Relaxed structures: BaTeO4

In BaTeO4, one O atom in 32 (site 3 of 4) was replaced by H or Se. All runs used one cell of 48 atoms, in which the atoms and the lattice relaxed.

BaTeO4 (P21/c), relaxed in r2SCAN0:
{"group": "P2_1/c", "cell": {"a": 5.935, "b": 5.003, "c": 14.494, "beta": 111.37}, "sites": [["Ba", "4e", 0.1543, 0.197, 0.1628], ["O", "4e", 0.1147, 0.144, 0.3519], ["O", "4e", 0.2885, 0.5697, 0.4718], ["O", "4e", 0.3897, 0.0744, 0.5514], ["O", "4e", 0.4991, 0.1326, 0.8302], ["Te", "4e", 0.4195, 0.2493, 0.4336]]}

H substituting for O (site 3 of 4) in BaTeO4 (P21/c), 1 in 32, spin-polarized, relaxed in PBEsol:
48
Lattice="-5.9071 5.0727 -0.0547 -5.8959 -5.0595 -0.04 0.7487 -0.0203 13.5212" pbc="T T T"
O -7.681 -0.343 0.28
O -1.737 -0.26 0.314
O -3.891 2.933 0.688
Te -2.772 1.305 0.85
Te -8.666 1.243 0.923
H -3.759 -2.373 0.996
O -7.3 -3.145 1.949
O -7.225 1.745 2.034
Ba -5.833 4.097 2.129
Ba -5.936 -0.815 2.242
O -3.755 0.593 2.268
O -9.589 0.483 2.364
O -4.689 -1.864 4.346
O -4.689 3.143 4.354
Ba -8.563 1.584 4.54
Ba -2.64 1.556 4.5
O -1.196 -0.758 4.724
O -7.094 -0.709 4.704
Te -5.68 -1.267 5.802
Te -5.69 3.781 5.779
O -10.513 0.37 5.92
O -4.586 0.37 5.991
O -6.693 -2.885 6.342
O -6.693 2.168 6.355
O -4.379 -2.213 7.043
O -4.39 2.88 7.064
O -6.462 -0.395 7.445
O -0.591 -0.399 7.463
Te -5.403 -3.822 7.616
Te -5.385 1.258 7.628
O -9.892 0.717 8.663
O -3.969 0.737 8.736
Ba -8.429 -1.573 8.895
Ba -2.537 -1.591 8.887
O -6.403 -3.203 9.05
O -6.405 1.87 9.05
O -1.299 -0.731 11.082
O -7.306 -0.582 11.091
Ba -5.202 -4.131 11.263
O -3.81 -1.788 11.35
Ba -5.249 0.989 11.282
O -3.799 3.299 11.472
Te -2.361 -1.263 12.493
Te -8.269 -1.242 12.535
O -7.149 -2.861 12.685
O -7.134 2.116 12.821
O -3.337 0.436 13.079
O -9.274 0.368 13.153
